Relaxed structures: ZrS2

In ZrS2, every S atom was replaced by O or Te. Each began in the structure of ZrS2, and the atoms and the lattice relaxed within its symmetry.

ZrTe2 (R-3m), relaxed in r2SCAN+D3(BJ)+SOC:
{"group": "R-3m", "cell": {"a": 3.985, "c": 20.844}, "sites": [["Te", "6c", 0, 0, 0.2483], ["Zr", "3a", 0, 0, 0]]}
